Crystal record: RuAl5 (P2/m)

This crystal was derived from AgAl5 (P2/m) by replacing Ag by Ru.

The geometry is from r2SCAN (VASP, 500 eV cutoff) under symmetry constraints. Single-point runs followed with the hybrid HSE06 (VASP). Values from PBEsol (VASP) and the machine-learned potential PET-OMat-S follow a separate relaxation.

Computing times, on virtual CPUs of a shared Intel Xeon server
Method | k-points | One run
r2SCAN (VASP) | 8×13×5 | not given
r2SCAN (GPAW) | 8×13×5 | 2.7 min on 6 CPUs
PBEsol (VASP) | 8×13×5 | not given
MS2 (VASP) | 8×13×5 | not given
MS-PBEl (VASP) | 8×13×5 | not given
HSE06 (VASP) | 8×14×6 | not given
PET-OMat-S | n/a | under 1 s on 1 CPU
One run is the wall time to compute the 6-atom cell from scratch, at fixed geometry with those k-points, plus any analysis of its bands, orbitals and charges, which differs between methods. HSE06 (VASP) takes its exact exchange from every second k-point along each axis.

HSE06 tends to make a metal's bands too wide and its moments too large, so a GGA is often nearer to measurement. The density of states is a broadened average over interpolated bands, and can be 20% or more from the value at the Fermi level itself.

The crystal is monoclinic (P2/m). Its primitive cell in POSCAR format:
RuAl5
1.0
4.6347 0 0.06
0 2.9325 0
-0.0215 0 6.5651
Al Ru
5 1
Direct
0.5 0.5 0
0.3356 0 0.3325
0.6644 0 0.6675
0.1529 0.5 0.6852
0.8471 0.5 0.3148
0 0 0

At 0 K, PBEsol finds it unstable, with imaginary vibration in a supercell of 12 atoms (down to 66i cm⁻¹).

Formation energy (eV/atom): r2SCAN gives −0.271, PBEsol gives −0.235, PET-OMat-S gives −0.238
Volume per atom (Å³): r2SCAN gives 14.87, PBEsol gives 14.95, PET-OMat-S gives 15.26
Bulk modulus (GPa): PBEsol gives 123, PET-OMat-S gives 112
Density of states at E_F (states/eV per atom): r2SCAN gives 0.38, HSE06 gives 0.30, PBEsol gives 0.41
Shear modulus (GPa): PBEsol gives 61, PET-OMat-S gives 57
Debye temperature from elasticity (K): PBEsol gives 503, PET-OMat-S gives 490
Highest phonon at Γ (cm⁻¹): PBEsol gives 389, PET-OMat-S gives 386

It has no band gap in r2SCAN, and the states at the Fermi level are mainly Ru d and Al p. It has none in HSE06 either.